Relaxed structures: HfPtSe3Te

In HfPtSe3Te, a fraction x of the Pt atoms was replaced by V. Every composition used one cell of 12 atoms with 2 of these sites, and the atoms and the lattice relaxed.

HfPtSe3Te (Pm), relaxed in r2SCAN+D3(BJ) (VASP):
{"group": "Pm", "cell": {"a": 6.304, "b": 3.779, "c": 12.439, "beta": 90.71}, "sites": [["Hf", "1a", 0.0148, 0, 0.5197], ["Hf", "1a", 0.0308, 0, 0.0184], ["Pt", "1b", 0.9909, 0.5, 0.2352], ["Pt", "1b", 0.9964, 0.5, 0.7429], ["Se", "1a", 0.1968, 0, 0.3222], ["Se", "1a", 0.2158, 0, 0.8234], ["Se", "1a", 0.7501, 0, 0.1664], ["Se", "1b", 0.2702, 0.5, 0.5829], ["Se", "1b", 0.2881, 0.5, 0.0843], ["Se", "1b", 0.7897, 0.5, 0.9166], ["Te", "1a", 0.717, 0, 0.6808], ["Te", "1b", 0.7393, 0.5, 0.4073]]}

HfPtSe3Te (Pm), relaxed in rev-vdW-DF2 (VASP):
{"group": "Pm", "cell": {"a": 6.272, "b": 3.781, "c": 12.366, "beta": 90.61}, "sites": [["Hf", "1a", 0.0159, 0, 0.5235], ["Hf", "1a", 0.0296, 0, 0.0218], ["Pt", "1b", 0.9908, 0.5, 0.2328], ["Pt", "1b", 0.9969, 0.5, 0.7395], ["Se", "1a", 0.1994, 0, 0.3228], ["Se", "1a", 0.2167, 0, 0.8237], ["Se", "1a", 0.74, 0, 0.1673], ["Se", "1b", 0.2818, 0.5, 0.5796], ["Se", "1b", 0.2974, 0.5, 0.0818], ["Se", "1b", 0.7867, 0.5, 0.9174], ["Te", "1a", 0.708, 0, 0.6812], ["Te", "1b", 0.7368, 0.5, 0.4087]]}

Hf2VPtSe6Te2 (Pm), spin-polarized, relaxed in rev-vdW-DF2 (VASP):
{"group": "Pm", "cell": {"a": 6.24, "b": 3.743, "c": 12.483, "beta": 90.92}, "sites": [["Hf", "1a", 0.0316, 0, 0.4874], ["Hf", "1a", 0.9981, 0, 0.9922], ["Pt", "1b", 0.0035, 0.5, 0.7668], ["Se", "1a", 0.2486, 0, 0.3172], ["Se", "1a", 0.2595, 0, 0.8352], ["Se", "1a", 0.7623, 0, 0.1724], ["Se", "1b", 0.2456, 0.5, 0.5996], ["Se", "1b", 0.2499, 0.5, 0.0837], ["Se", "1b", 0.7288, 0.5, 0.919], ["Te", "1a", 0.7544, 0, 0.6763], ["Te", "1b", 0.7167, 0.5, 0.4125], ["V", "1b", 0.0011, 0.5, 0.2377]]}

HfVSe3Te (Pm), spin-polarized, relaxed in r2SCAN+D3(BJ) (VASP):
{"group": "Pm", "cell": {"a": 6.301, "b": 3.628, "c": 12.672, "beta": 90.08}, "sites": [["Hf", "1a", 0.0043, 0, 0.0025], ["Hf", "1a", 0.0221, 0, 0.4973], ["Se", "1a", 0.2392, 0, 0.3233], ["Se", "1a", 0.2429, 0, 0.8291], ["Se", "1a", 0.7633, 0, 0.1706], ["Se", "1b", 0.2497, 0.5, 0.5905], ["Se", "1b", 0.2575, 0.5, 0.0851], ["Se", "1b", 0.7548, 0.5, 0.9156], ["Te", "1a", 0.7298, 0, 0.6737], ["Te", "1b", 0.7174, 0.5, 0.4107], ["V", "1b", 0.0084, 0.5, 0.2437], ["V", "1b", 0.0107, 0.5, 0.7579]]}
